GdPt2C (P6222)

The starting structure is that of LaPt2B (P6222), with La replaced by Gd, and B replaced by C.

Method
VASP relaxed the atoms and the lattice in PBE+U, with PBE PAW potentials (C, Gd, Pt), a 520 eV cutoff, Gaussian smearing of 0.1 eV, U = 6 eV on Gd f and 6×6×3 k-points along the computed cell's own vectors. The spins are collinear and spin–orbit coupling is left out, so no moment has an orbital part. An atom's moment is the part within a sphere round it, so the atoms' moments needn't add up to the cell's. In a test, a search of spin orders like the one below ended with antiparallel spins for three in four known antiferromagnets, and with parallel ones for seven in eight ferromagnets.

Computing times, on virtual CPUs of a shared Intel Xeon server
Method | k-points | Work | Runs | Total CPU time
PBE+U (VASP) | 6×6×3 | 1 cell of 12 atoms, relaxed | 7 | 19 h
A total includes any relaxation, mostly from another method's geometry, and further runs for band edges, spin states, other properties or references, whose cells and meshes can differ.

The PBE+U formation energy is against the pure elements, each relaxed by the same method, and has no fitted corrections. In a test on known compounds, such values lay typically 0.05 eV per atom from measured enthalpies, and over 0.18 in one case of ten. It doesn't show whether the crystal is stable against other compounds.

Structure
The crystal is hexagonal, P6222 (No. 180), with a = 5.322 Å, c = 8.169 Å. These and the sites are of the conventional cell, and the computed one has 12 atoms.

Element | Site | Position | Spin moment in PBE+U (μB)
C | 3d | 0, 1/2, 0.1667 | −0.02
Gd | 3c | 1/2, 0, 0 | 6.90
Pt | 6i | 0.1673, 0.3347, 0 | −0.04

Results
Net spin moment of the 12-atom cell: PBE+U gives 21.27 μB
Formation energy: PBE+U gives −0.466 eV/atom
Volume: PBE+U gives 16.70 Å³ per atom

In PBE+U the state given has parallel spins, and no gap or one of under 0.1 eV. Its spins started with sizes of 7 μB on Gd. The crystal was first relaxed from a start with parallel spins, and two other patterns of signs were then tried at that geometry. The first state is the one given. The nearest other had antiparallel spins that cancel, and lay 2 meV per atom of Gd above it. So small a difference leaves the true order open. The relaxation kept the symmetry of the atoms and their starting spins. Any distortions of under 0.02 Å were then averaged out.